Relaxed structures: NbSi6C5Ge2

In NbSi6C5Ge2, every Nb atom was replaced by Zr or Pb. Each began in the structure of NbSi6C5Ge2, and the atoms and the lattice relaxed within its symmetry.

NbSi6C5Ge2 (R3m), unstable to distortion according to a learned potential, relaxed in PBEsol (VASP):
{"group": "R3m", "cell": {"a": 3.103, "c": 66.73}, "sites": [["C", "3a", 0, 0, 0.0147], ["C", "3a", 0, 0, 0.1368], ["C", "3a", 0, 0, 0.4327], ["C", "3a", 0, 0, 0.719], ["C", "3a", 0, 0, 0.841], ["Ge", "3a", 0, 0, 0.3026], ["Ge", "3a", 0, 0, 0.5655], ["Nb", "3a", 0, 0, 0.7515], ["Si", "3a", 0, 0, 0.0441], ["Si", "3a", 0, 0, 0.1651], ["Si", "3a", 0, 0, 0.3397], ["Si", "3a", 0, 0, 0.4608], ["Si", "3a", 0, 0, 0.6071], ["Si", "3a", 0, 0, 0.8694]]}

PbSi6C5Ge2 (R3m), unstable to distortion according to a learned potential, relaxed in PBEsol (VASP):
{"group": "R3m", "cell": {"a": 3.216, "c": 67.055}, "sites": [["C", "3a", 0, 0, 0.159], ["C", "3a", 0, 0, 0.2822], ["C", "3a", 0, 0, 0.5657], ["C", "3a", 0, 0, 0.8627], ["C", "3a", 0, 0, 0.9854], ["Ge", "3a", 0, 0, 0.4403], ["Ge", "3a", 0, 0, 0.697], ["Pb", "3a", 0, 0, 0.2479], ["Si", "3a", 0, 0, 0.1308], ["Si", "3a", 0, 0, 0.388], ["Si", "3a", 0, 0, 0.5384], ["Si", "3a", 0, 0, 0.661], ["Si", "3a", 0, 0, 0.8346], ["Si", "3a", 0, 0, 0.9571]]}
